Relaxed structures: Ta4MoC5

Biaxial strain was applied to Ta4MoC5 in the (10-10) plane. Positive strain is tensile. Indices refer to the conventional cell of the ordered crystal (R-3m). On the cubic axes of the simpler crystal in which Ta and Mo aren't told apart, (10-10) is of the type {211}. The atoms and the rest of the lattice relaxed, so that the only stress is the imposed one.

Ta4MoC5 (R-3m), -1.5% biaxial strain in the (10-10) plane, relaxed in PBEsol (Quantum ESPRESSO):
{"group": "C2/m", "cell": {"a": 5.471, "b": 3.079, "c": 12.658, "beta": 97.9}, "sites": [["C", "2a", 0, 0, 0], ["C", "4i", 0.0992, 0.5, 0.7974], ["C", "4i", 0.1993, 0, 0.5974], ["Mo", "2d", 0, 0.5, 0.5], ["Ta", "4i", 0.1003, 0, 0.3034], ["Ta", "4i", 0.2004, 0.5, 0.1006]]}

Ta4MoC5 (R-3m), -0.75% biaxial strain in the (10-10) plane, relaxed in PBEsol (Quantum ESPRESSO):
{"group": "C2/m", "cell": {"a": 5.443, "b": 3.103, "c": 12.757, "beta": 97.99}, "sites": [["C", "2a", 0, 0, 0], ["C", "4i", 0.0992, 0.5, 0.7974], ["C", "4i", 0.1993, 0, 0.5975], ["Mo", "2d", 0, 0.5, 0.5], ["Ta", "4i", 0.1007, 0, 0.3034], ["Ta", "4i", 0.2003, 0.5, 0.1007]]}

Ta4MoC5 (R-3m), +0.75% biaxial strain in the (10-10) plane, relaxed in PBEsol (Quantum ESPRESSO):
{"group": "C2/m", "cell": {"a": 5.387, "b": 3.15, "c": 12.955, "beta": 98.15}, "sites": [["C", "2a", 0, 0, 0], ["C", "4i", 0.0991, 0.5, 0.7975], ["C", "4i", 0.1991, 0, 0.5978], ["Mo", "2d", 0, 0.5, 0.5], ["Ta", "4i", 0.1014, 0, 0.3031], ["Ta", "4i", 0.2002, 0.5, 0.1008]]}

Ta4MoC5 (R-3m), +1.5% biaxial strain in the (10-10) plane, relaxed in PBEsol (Quantum ESPRESSO):
{"group": "C2/m", "cell": {"a": 5.359, "b": 3.173, "c": 13.054, "beta": 98.24}, "sites": [["C", "2a", 0, 0, 0], ["C", "4i", 0.0991, 0.5, 0.7976], ["C", "4i", 0.199, 0, 0.5979], ["Mo", "2d", 0, 0.5, 0.5], ["Ta", "4i", 0.1018, 0, 0.3029], ["Ta", "4i", 0.2001, 0.5, 0.1009]]}

Ta4MoC5 (R-3m), +1.5% biaxial strain in the (10-10) plane, other dimensions held, relaxed in PBEsol (Quantum ESPRESSO):
{"group": "C2/m", "cell": {"a": 5.415, "b": 3.173, "c": 13.045, "beta": 97.95}, "sites": [["C", "2a", 0, 0, 0], ["C", "4i", 0.0992, 0.5, 0.7975], ["C", "4i", 0.1993, 0, 0.5979], ["Mo", "2d", 0, 0.5, 0.5], ["Ta", "4i", 0.1013, 0, 0.3031], ["Ta", "4i", 0.2001, 0.5, 0.1008]]}
